Relaxed structures: Mn2FeNi

In Mn2FeNi, every Ni atom was replaced by Co or Pd. Each began in the structure of Mn2FeNi, and the atoms and the lattice relaxed within its symmetry.

Mn2FePd (P4/mmm), held on the lattice of Mn2FeNi, spin-polarized, relaxed in PBEsol (Quantum ESPRESSO):
{"group": "P4/mmm", "cell": {"a": 2.83, "c": 5.597}, "sites": [["Fe", "1d", 0.5, 0.5, 0.5], ["Mn", "2g", 0, 0, 0.2754], ["Pd", "1c", 0.5, 0.5, 0]]}
